Ti3PtN (Pm-3m)

This crystal was built from V3PtN (Pm-3m) by replacing V by Cr, then replacing Cr by Ti.

Method
The geometry is from r2SCAN (our DFT code, 500 eV cutoff) under symmetry constraints. Values from the hybrid HSE06 (our DFT code), PBEsol (our DFT code) and the machine-learned potential MACE-MPA-0 follow a separate relaxation.

Computing times, on virtual CPUs of a shared AMD EPYC server
Method | k-points | One run
r2SCAN (our DFT code) | 10×10×10 | 19 s on 1 CPU
r2SCAN (VASP) | 10×10×10 | not given
PBEsol (our DFT code) | 10×10×10 | 13 s on 1 CPU
r2SCAN+SOC (VASP) | 10×10×10 | not given
OFR2 (VASP) | 10×10×10 | not given
TPSS (VASP) | 10×10×10 | not given
HSE06 (our DFT code) | 8×8×8 | 19 s on 4 CPUs
HSE06 (VASP) | 8×8×8 | not given
MACE-MPA-0 | n/a | under 1 s on 1 CPU
PBEsol+DMFT (w2dynamics) | 16×16×16 | not given
One run is the wall time to compute the 5-atom cell from scratch, at fixed geometry with those k-points, plus any analysis of its bands, orbitals and charges, which differs between methods. HSE06 (VASP) takes its exact exchange from every second k-point along each axis. DMFT's k-points and times are for primitive cells, which can have fewer atoms, and one run covers its bands and all the iterations of its loop.

A machine-learned potential finds that this structure, once disturbed, distorts and gains at least 29 meV per atom. HSE06 tends to make a metal's bands too wide and its moments too large, so a GGA is often nearer to measurement. The density of states is a broadened average over interpolated bands, and can be 20% or more from the value at the Fermi level itself.

Structure
The crystal is cubic (Pm-3m). Its primitive cell in extended XYZ format, in Å:
5
Lattice="4.0797 0 0 0 4.0797 0 0 0 4.0797" pbc="T T T"
N 2.04 2.04 2.04
Ti 0 2.04 2.04
Ti 2.04 0 2.04
Ti 2.04 2.04 0
Pt 0 0 0

Properties
Property | r2SCAN | HSE06 | PBEsol | MACE-MPA-0
Formation energy (eV/atom) | −1.350 | −1.368 | −1.303 | −1.231
Volume per atom (Å³) | 13.58 | 13.42 | 13.32 | 13.73
Bulk modulus (GPa) | n/a | 228 | 219 | 191
Density of states at E_F (states/eV per atom) | 0.58 | 0.27 | 0.74 | n/a
Shear modulus (GPa) | n/a | 131 | 101 | 72
Debye temperature from elasticity (K) | n/a | 540 | 476 | 406
Highest phonon at Γ (cm⁻¹) | 669 | 689 | 687 | 453

It has no band gap in r2SCAN, and the states at the Fermi level are mainly Ti d. It has none in HSE06 either. Dynamical mean-field theory (PBEsol+DMFT in w2dynamics; U = 4.6 eV and J = 0.57 eV on Ti d; a static U of 6 eV on N p) describes the paramagnet at 600 K. Such results depend on U and J, and some true Mott insulators stay metals. The paramagnet is a Fermi liquid. It has a mass enhancement of 1.2 and no large unscreened d moment.

Stability
At 0 K, r2SCAN finds no imaginary vibration at the zone centre, though MACE-MPA-0 finds it unstable, with imaginary vibration in a supercell of 40 atoms (down to 70i cm⁻¹).